Relaxed structures: Hf2VPtN

One point defect at a time was put into Hf2VPtN: Hf-on-V antisite; Pt vacancy. The perfect cell has 30 atoms. Its lattice was held, and the atoms relaxed.

Hf2VPtN (P4/mmm), relaxed in r2SCAN (VASP):
{"group": "P4/mmm", "cell": {"a": 4.405, "c": 3.845}, "sites": [["Hf", "2e", 0, 0.5, 0.5], ["N", "1b", 0, 0, 0.5], ["Pt", "1c", 0.5, 0.5, 0], ["V", "1a", 0, 0, 0]]}

Hf2VPtN (P4/mmm), relaxed in PBEsol (VASP):
{"group": "P4/mmm", "cell": {"a": 4.378, "c": 3.825}, "sites": [["Hf", "2e", 0, 0.5, 0.5], ["N", "1b", 0, 0, 0.5], ["Pt", "1c", 0.5, 0.5, 0], ["V", "1a", 0, 0, 0]]}

A neutral Hf-on-V antisite in Hf2VPtN (P4/mmm), 30-atom cell, spin-polarized, relaxed in r2SCAN (VASP):
{"group": "I4/mmm", "cell": {"a": 6.23, "c": 23.068}, "sites": [["Hf", "2a", 0, 0, 0], ["Hf", "8f", 0.25, 0.25, 0.25], ["Hf", "16m", 0.2485, 0.2485, 0.413], ["N", "4e", 0, 0, 0.0882], ["N", "4e", 0, 0, 0.252], ["N", "4e", 0, 0, 0.417], ["Pt", "4c", 0, 0.5, 0], ["Pt", "8g", 0, 0.5, 0.1681], ["V", "2b", 0, 0, 0.5], ["V", "4e", 0, 0, 0.1699], ["V", "4e", 0, 0, 0.3335]]}

A neutral Hf-on-V antisite in Hf2VPtN (P4/mmm), 30-atom cell, spin-polarized, relaxed in PBEsol (VASP):
{"group": "I4/mmm", "cell": {"a": 6.192, "c": 22.951}, "sites": [["Hf", "2a", 0, 0, 0], ["Hf", "8f", 0.25, 0.25, 0.25], ["Hf", "16m", 0.2487, 0.2487, 0.4117], ["N", "4e", 0, 0, 0.0888], ["N", "4e", 0, 0, 0.252], ["N", "4e", 0, 0, 0.417], ["Pt", "4c", 0, 0.5, 0], ["Pt", "8g", 0, 0.5, 0.1682], ["V", "2b", 0, 0, 0.5], ["V", "4e", 0, 0, 0.1704], ["V", "4e", 0, 0, 0.3335]]}

A neutral Pt vacancy in Hf2VPtN (P4/mmm), 30-atom cell, spin-polarized, relaxed in r2SCAN (VASP):
{"group": "I4/mmm", "cell": {"a": 6.23, "c": 23.068}, "sites": [["Hf", "8f", 0.25, 0.25, 0.25], ["Hf", "16m", 0.2492, 0.2492, 0.4171], ["N", "4d", 0, 0.5, 0.25], ["N", "8g", 0, 0.5, 0.0821], ["Pt", "2b", 0, 0, 0.5], ["Pt", "4e", 0, 0, 0.1605], ["Pt", "4e", 0, 0, 0.3338], ["V", "4c", 0, 0.5, 0], ["V", "8g", 0, 0.5, 0.1657]]}

A neutral Pt vacancy in Hf2VPtN (P4/mmm), 30-atom cell, spin-polarized, relaxed in PBEsol (VASP) (doubtful):
{"group": "I4/mmm", "cell": {"a": 6.192, "c": 22.951}, "sites": [["Hf", "8f", 0.25, 0.25, 0.25], ["Hf", "16m", 0.2496, 0.2496, 0.416], ["N", "4d", 0, 0.5, 0.25], ["N", "8g", 0, 0.5, 0.0827], ["Pt", "2b", 0, 0, 0.5], ["Pt", "4e", 0, 0, 0.1623], ["Pt", "4e", 0, 0, 0.3339], ["V", "4c", 0, 0.5, 0], ["V", "8g", 0, 0.5, 0.1663]]}
